Relaxed structures: Ge3N4

In Ge3N4, one Ge atom in 12 was replaced by Al, Si or Bi. All runs used one cell of 28 atoms, in which the atoms and the lattice relaxed.

Al substituting for Ge in Ge3N4 (P63/m), 1 in 12, spin-polarized, relaxed in PBEsol (VASP):
28
Lattice="0 0 6.1524 8.0888 0.0094 0 4.0525 6.9826 0" pbc="T T T"
N 2.568 0.193 0.772
N 6.648 2.13 0.763
Ge 8.331 2.814 0.76
N 2.93 4.675 0.765
N 8.09 4.653 0.758
Ge 6.377 5.341 0.771
Ge 9.542 5.805 0.782
Ge 2.596 1.214 2.307
Al 5.773 1.639 2.307
N 4.043 2.334 2.307
N 9.201 2.326 2.307
Ge 3.777 4.142 2.307
N 5.484 4.879 2.307
N 9.565 6.786 2.307
N 2.568 0.193 3.843
N 2.93 4.675 3.849
Ge 6.377 5.341 3.843
Ge 9.542 5.805 3.832
N 6.648 2.13 3.851
Ge 8.331 2.814 3.855
N 8.09 4.653 3.856
Ge 2.611 1.192 5.383
Ge 5.811 1.649 5.383
N 4.069 2.327 5.383
N 9.252 2.345 5.383
Ge 3.784 4.153 5.383
N 5.485 4.883 5.383
N 9.553 6.796 5.383

Si substituting for Ge in Ge3N4 (P63/m), 1 in 12, relaxed in PBEsol (VASP):
28
Lattice="0 0 6.1355 8.0156 -0.0089 0 4.0001 6.9358 0" pbc="T T T"
N 2.563 0.178 0.765
N 6.539 2.094 0.835
Ge 8.259 2.798 0.783
N 2.882 4.638 0.778
N 8.015 4.617 0.775
Ge 6.315 5.29 0.769
Ge 9.444 5.77 0.778
Ge 2.611 1.176 2.301
Si 5.696 1.624 2.301
N 4.082 2.277 2.301
N 9.156 2.286 2.301
Ge 3.748 4.088 2.301
N 5.422 4.848 2.301
N 9.495 6.816 2.301
N 2.563 0.178 3.837
N 6.539 2.094 3.766
Ge 8.259 2.798 3.819
N 2.882 4.638 3.824
N 8.015 4.617 3.827
Ge 6.315 5.29 3.832
Ge 9.444 5.77 3.824
Ge 2.561 1.179 5.369
Ge 5.694 1.654 5.369
N 9.073 2.242 5.369
N 3.988 2.321 5.369
Ge 3.725 4.128 5.369
N 5.437 4.81 5.369
N 9.5 6.756 5.369

Bi substituting for Ge in Ge3N4 (P63/m), 1 in 12, spin-polarized, relaxed in PBEsol (VASP):
28
Lattice="0 0 6.2715 8.2232 0.0418 0 4.1475 6.9796 0" pbc="T T T"
N 7.084 1.855 0.568
Ge 8.6 2.863 0.719
N 2.555 0.207 0.782
N 8.194 4.648 0.766
N 3.008 4.819 0.754
Ge 6.487 5.344 0.774
Ge 9.629 5.806 0.774
Ge 2.545 1.199 2.352
Bi 5.913 1.859 2.352
N 9.298 2.349 2.352
N 3.843 2.462 2.352
Ge 3.761 4.28 2.352
N 5.597 4.797 2.352
N 9.57 6.734 2.352
N 2.555 0.207 3.921
N 8.194 4.648 3.938
N 3.008 4.819 3.95
Ge 6.487 5.344 3.93
Ge 9.629 5.806 3.93
Ge 8.6 2.863 3.985
N 7.084 1.855 4.136
Ge 2.767 1.2 5.488
Ge 5.93 1.599 5.488
N 4.232 2.355 5.488
N 9.651 2.542 5.488
Ge 3.848 4.184 5.488
N 5.602 4.847 5.488
N 9.52 6.807 5.488
